Relaxed structures: Ta2W2MoN5

One point defect at a time was put into Ta2W2MoN5: N vacancy (next to 3 Mo and 3 W); Mo vacancy. The perfect cell has 40 atoms. Its lattice was held, and the atoms relaxed.

Ta2W2MoN5 (P-6m2), relaxed in r2SCAN (VASP):
{"group": "P-6m2", "cell": {"a": 2.898, "c": 14.398}, "sites": [["Mo", "1a", 0, 0, 0], ["N", "1f", "2/3", "1/3", 0.5], ["N", "2i", "2/3", "1/3", 0.1056], ["N", "2i", "2/3", "1/3", 0.2986], ["Ta", "2g", 0, 0, 0.3991], ["W", "2g", 0, 0, 0.1985]]}

Ta2W2MoN5 (P-6m2), relaxed in PBEsol (VASP):
{"group": "P-6m2", "cell": {"a": 2.884, "c": 14.302}, "sites": [["Mo", "1a", 0, 0, 0], ["N", "1f", "2/3", "1/3", 0.5], ["N", "2i", "2/3", "1/3", 0.1044], ["N", "2i", "2/3", "1/3", 0.2983], ["Ta", "2g", 0, 0, 0.3989], ["W", "2g", 0, 0, 0.1981]]}

Ta2W2MoN5 (P-6m2), relaxed in OFR2 (VASP):
{"group": "P-6m2", "cell": {"a": 2.892, "c": 14.363}, "sites": [["Mo", "1a", 0, 0, 0], ["N", "1f", "2/3", "1/3", 0.5], ["N", "2i", "2/3", "1/3", 0.1045], ["N", "2i", "2/3", "1/3", 0.2984], ["Ta", "2g", 0, 0, 0.399], ["W", "2g", 0, 0, 0.1983]]}

A neutral N vacancy (next to 3 Mo and 3 W) in Ta2W2MoN5 (P-6m2), 40-atom cell, relaxed in r2SCAN (VASP):
{"group": "P3m1", "cell": {"a": 5.796, "c": 14.398}, "sites": [["Mo", "1c", "2/3", "1/3", 0.0002], ["Mo", "3d", 0.1626, 0.3253, 0.9982], ["N", "1a", 0, 0, 0.096], ["N", "1a", 0, 0, 0.2956], ["N", "1a", 0, 0, 0.5002], ["N", "1a", 0, 0, 0.7061], ["N", "3d", 0.0001, 0.5001, 0.2971], ["N", "3d", 0.0005, 0.5002, 0.5003], ["N", "3d", 0.0044, 0.5022, 0.8973], ["N", "3d", 0.5017, 0.0033, 0.1032], ["N", "3d", 0.502, 0.004, 0.7037], ["Ta", "1c", "2/3", "1/3", 0.3988], ["Ta", "1c", "2/3", "1/3", 0.6018], ["Ta", "3d", 0.1666, 0.3332, 0.6023], ["Ta", "3d", 0.1667, 0.3334, 0.3988], ["W", "1c", "2/3", "1/3", 0.1975], ["W", "1c", "2/3", "1/3", 0.8031], ["W", "3d", 0.1656, 0.3312, 0.804], ["W", "3d", 0.1667, 0.3334, 0.1969]]}

A neutral N vacancy (next to 3 Mo and 3 W) in Ta2W2MoN5 (P-6m2), 40-atom cell, relaxed in PBEsol (VASP):
{"group": "P3m1", "cell": {"a": 5.767, "c": 14.302}, "sites": [["Mo", "1c", "2/3", "1/3", 0.0003], ["Mo", "3d", 0.1651, 0.3302, 0.9991], ["N", "1a", 0, 0, 0.0951], ["N", "1a", 0, 0, 0.2954], ["N", "1a", 0, 0, 0.5002], ["N", "1a", 0, 0, 0.7065], ["N", "3d", 0.0005, 0.5002, 0.2968], ["N", "3d", 0.0006, 0.5003, 0.5003], ["N", "3d", 0.0044, 0.5022, 0.8981], ["N", "3d", 0.5017, 0.0034, 0.704], ["N", "3d", 0.5018, 0.0036, 0.102], ["Ta", "1c", "2/3", "1/3", 0.3986], ["Ta", "1c", "2/3", "1/3", 0.6019], ["Ta", "3d", 0.1666, 0.3331, 0.6023], ["Ta", "3d", 0.1667, 0.3334, 0.3987], ["W", "1c", "2/3", "1/3", 0.1976], ["W", "1c", "2/3", "1/3", 0.803], ["W", "3d", 0.1659, 0.3318, 0.8039], ["W", "3d", 0.1667, 0.3335, 0.1966]]}

A neutral N vacancy (next to 3 Mo and 3 W) in Ta2W2MoN5 (P-6m2), 40-atom cell, relaxed in OFR2 (VASP):
{"group": "P3m1", "cell": {"a": 5.784, "c": 14.363}, "sites": [["Mo", "1c", "2/3", "1/3", 0.0001], ["Mo", "3d", 0.164, 0.328, 0.9986], ["N", "1a", 0, 0, 0.0956], ["N", "1a", 0, 0, 0.2956], ["N", "1a", 0, 0, 0.5002], ["N", "1a", 0, 0, 0.7061], ["N", "3d", 0.0004, 0.5002, 0.2969], ["N", "3d", 0.0005, 0.5003, 0.5003], ["N", "3d", 0.0044, 0.5022, 0.898], ["N", "3d", 0.5017, 0.0033, 0.1022], ["N", "3d", 0.5018, 0.0035, 0.7039], ["Ta", "1c", "2/3", "1/3", 0.3987], ["Ta", "1c", "2/3", "1/3", 0.6018], ["Ta", "3d", 0.1666, 0.3332, 0.6023], ["Ta", "3d", 0.1667, 0.3334, 0.3988], ["W", "1c", "2/3", "1/3", 0.1975], ["W", "1c", "2/3", "1/3", 0.803], ["W", "3d", 0.1655, 0.3309, 0.804], ["W", "3d", 0.1667, 0.3333, 0.1968]]}

A neutral Mo vacancy in Ta2W2MoN5 (P-6m2), 40-atom cell, relaxed in r2SCAN (VASP):
{"group": "P-6m2", "cell": {"a": 5.796, "c": 14.398}, "sites": [["Mo", "3j", 0.0008, 0.5004, 0], ["N", "1d", "1/3", "2/3", 0.5], ["N", "2h", "1/3", "2/3", 0.0967], ["N", "2h", "1/3", "2/3", 0.2945], ["N", "3k", 0.3332, 0.1666, 0.5], ["N", "6n", 0.3338, 0.1669, 0.2962], ["N", "6n", 0.3374, 0.1687, 0.1043], ["Ta", "2g", 0, 0, 0.3973], ["Ta", "6n", 0.5004, 0.0008, 0.3983], ["W", "2g", 0, 0, 0.1911], ["W", "6n", 0.5014, 0.0029, 0.197]]}

A neutral Mo vacancy in Ta2W2MoN5 (P-6m2), 40-atom cell, relaxed in PBEsol (VASP):
{"group": "P-6m2", "cell": {"a": 5.767, "c": 14.302}, "sites": [["Mo", "3j", 0.5002, 0.0005, 0], ["N", "1d", "1/3", "2/3", 0.5], ["N", "2h", "1/3", "2/3", 0.0965], ["N", "2h", "1/3", "2/3", 0.2943], ["N", "3k", 0.3331, 0.1666, 0.5], ["N", "6n", 0.3338, 0.1669, 0.2959], ["N", "6n", 0.3367, 0.1684, 0.103], ["Ta", "2g", 0, 0, 0.3971], ["Ta", "6n", 0.5003, 0.0007, 0.3982], ["W", "2g", 0, 0, 0.1908], ["W", "6n", 0.5013, 0.0026, 0.1966]]}

A neutral Mo vacancy in Ta2W2MoN5 (P-6m2), 40-atom cell, relaxed in OFR2 (VASP):
{"group": "P-6m2", "cell": {"a": 5.784, "c": 14.363}, "sites": [["Mo", "3j", 0.1666, 0.3331, 0], ["N", "1b", 0, 0, 0.5], ["N", "2g", 0, 0, 0.0965], ["N", "2g", 0, 0, 0.2945], ["N", "3k", 0.5001, 0.0002, 0.5], ["N", "6n", 0.0004, 0.5002, 0.296], ["N", "6n", 0.003, 0.5015, 0.1031], ["Ta", "2i", "2/3", "1/3", 0.3972], ["Ta", "6n", 0.167, 0.3341, 0.3983], ["W", "2i", "2/3", "1/3", 0.1909], ["W", "6n", 0.168, 0.3361, 0.1968]]}
